Relaxed structures: Al3O4

In Al3O4, every Al atom was replaced by Ga or In. Each began in the structure of Al3O4, and the atoms and the lattice relaxed within its symmetry.

Ga3O4 (Imma), held on the lattice of Al3O4, relaxed in PBE:
{"group": "Imma", "cell": {"a": 5.57, "b": 6.092, "c": 8.128}, "sites": [["Ga", "4a", 0, 0, 0], ["Ga", "4d", 0.25, 0.25, 0.75], ["Ga", "4e", 0, 0.25, 0.3528], ["O", "8h", 0, 0.0318, 0.7621], ["O", "8i", 0.236, 0.25, 0.9933]]}
